Crystal record: CoNi3Cu8 (P-3m1)

CoNi3Cu8 was built from NiCu2 (P-3m1) by replacing 25% of the Ni by Co in an ordered pattern.

Method
Structure relaxed by r2SCAN in our DFT code. Relaxed separately: PBEsol (our DFT code) and the machine-learned potential PET-OMat-S.

Computing times, on virtual CPUs of a shared AMD EPYC server
Method | k-points | One run
r2SCAN (our DFT code) | 7×7×5 | 2.1 min on 1 CPU
PBEsol (our DFT code) | 7×7×5 | 86 s on 1 CPU
OFR2 (VASP) | 7×7×5 | not given
r2SCAN (our DFT code, second run) | 7×7×5 | 57 s on 1 CPU
PET-OMat-S | n/a | under 1 s on 1 CPU
PBEsol+DMFT (w2dynamics) | 10×10×6 | not given
One run is the wall time to compute the 12-atom cell from scratch, at fixed geometry with those k-points, plus any analysis of its bands, orbitals and charges, which differs between methods. DMFT's k-points and times are for primitive cells, which can have fewer atoms, and one run covers its bands and all the iterations of its loop.

r2SCAN tends to overstate a metal's moments. The density of states is a broadened average over interpolated bands, and can be 20% or more from the value at the Fermi level itself. Bulk CoNi3Cu8 was computed with parallel spins. At its relaxed geometry under PBEsol, the lower of two antiparallel starts ends within 15 meV per magnetic atom, so the true order is left open. That test may not hold for r2SCAN, which finds much larger moments.

Structure
The crystal is trigonal (P-3m1). Its primitive cell in POSCAR format:
CoNi3Cu8
1.0
2.4963 0 4.3237
2.4963 0 -4.3237
0 6.1945 0
Co Ni Cu
1 3 8
Direct
0 0 0
0 0.5 0
0.5 0 0
0.5 0.5 0
0.1672 0.3343 0.3324
0.1672 0.8328 0.3324
0.6667 0.3333 0.3291
0.6657 0.8328 0.3324
0.3343 0.1672 0.6676
0.3333 0.6667 0.6709
0.8328 0.1672 0.6676
0.8328 0.6657 0.6676

Properties
Property | Method and value
Formation energy (eV/atom) | r2SCAN gives 0.039, PBEsol gives 0.036, PET-OMat-S gives 0.037
Spin moment per atom (μB) | r2SCAN gives 0.27, PBEsol gives 0.21
Volume per atom (Å³) | r2SCAN gives 11.14, PBEsol gives 10.96, PET-OMat-S gives 11.39
Bulk modulus (GPa) | PBEsol gives 188, PET-OMat-S gives 161
Density of states within 0.4 eV of E_F (states/eV per atom) | r2SCAN gives 0.56, PBEsol gives 0.72
Shear modulus (GPa) | PBEsol gives 74, PET-OMat-S gives 66

It has no band gap in r2SCAN. Dynamical mean-field theory (PBEsol+DMFT in w2dynamics; U = 7.3 eV and J = 0.88 eV on Co d; U = 8.5 eV and J = 0.93 eV on Ni d) describes the paramagnet at 600 K. Such results depend on U and J. The paramagnet is a metal whose quasiparticles are damped, so its mass enhancement is rough. It has a mass enhancement of 2.6 and unscreened d moments of up to 1.2 μB.

Stability
At 0 K, r2SCAN finds no imaginary vibration at the zone centre. In r2SCAN it is unstable against its elements.